Relaxed structures: Ga

In pure Ga, every Ga atom was replaced by Al or In. Each began in the structure of Ga, and the atoms and the lattice relaxed within its symmetry.

Ga (Cmce), relaxed in revPBE (GPAW):
{"group": "Cmce", "cell": {"a": 4.692, "b": 7.825, "c": 4.595}, "sites": [["Ga", "8f", 0, 0.1564, 0.9174]]}

Ga (Cmce), relaxed in r2SCAN+rVV10 (VASP):
{"group": "Cmce", "cell": {"a": 4.428, "b": 7.545, "c": 4.516}, "sites": [["Ga", "8f", 0, 0.1556, 0.913]]}

Ga (Cmce), relaxed in PBE (SIESTA):
{"group": "Cmce", "cell": {"a": 4.689, "b": 7.757, "c": 4.554}, "sites": [["Ga", "8f", 0, 0.1564, 0.9144]]}

Al (Fmmm), unstable to distortion according to a learned potential, relaxed in revPBE (GPAW):
{"group": "Fmmm", "cell": {"a": 3.979, "b": 4.008, "c": 9.492}, "sites": [["Al", "8i", 0, 0, 0.1426]]}

In (Cmce), relaxed in revPBE (GPAW):
{"group": "Cmce", "cell": {"a": 5.324, "b": 8.99, "c": 5.215}, "sites": [["In", "8f", 0, 0.1566, 0.9204]]}

In (Cmce), relaxed in r2SCAN+rVV10 (VASP):
{"group": "Cmce", "cell": {"a": 5.158, "b": 8.675, "c": 5.081}, "sites": [["In", "8f", 0, 0.1558, 0.9141]]}

In (Cmce), relaxed in PBE (SIESTA):
{"group": "Cmce", "cell": {"a": 5.288, "b": 8.96, "c": 5.187}, "sites": [["In", "8f", 0, 0.1564, 0.9195]]}
